Relaxed structures: MoSTe

In MoSTe, every Mo atom was replaced by W or Re. Each began in the structure of MoSTe, and the atoms and the lattice relaxed within its symmetry.

MoSTe (R3m), unstable to distortion according to a learned potential, relaxed in PBE+D3(BJ) (GPAW):
{"group": "R3m", "cell": {"a": 3.264, "c": 19.29}, "sites": [["Mo", "3a", 0, 0, 0.0092], ["S", "3a", 0, 0, 0.7529], ["Te", "3a", 0, 0, 0.2379]]}

WSTe (R3m), unstable to distortion according to a learned potential, relaxed in PBE+D3(BJ) (GPAW):
{"group": "R3m", "cell": {"a": 3.27, "c": 19.345}, "sites": [["S", "3a", 0, 0, 0.7529], ["Te", "3a", 0, 0, 0.2381], ["W", "3a", 0, 0, 0.009]]}

ReSTe (R3m), unstable to distortion according to a learned potential, relaxed in PBE+D3(BJ) (GPAW):
{"group": "R3m", "cell": {"a": 3.199, "c": 19.563}, "sites": [["Re", "3a", 0, 0, 0.9887], ["S", "3a", 0, 0, 0.2478], ["Te", "3a", 0, 0, 0.7634]]}
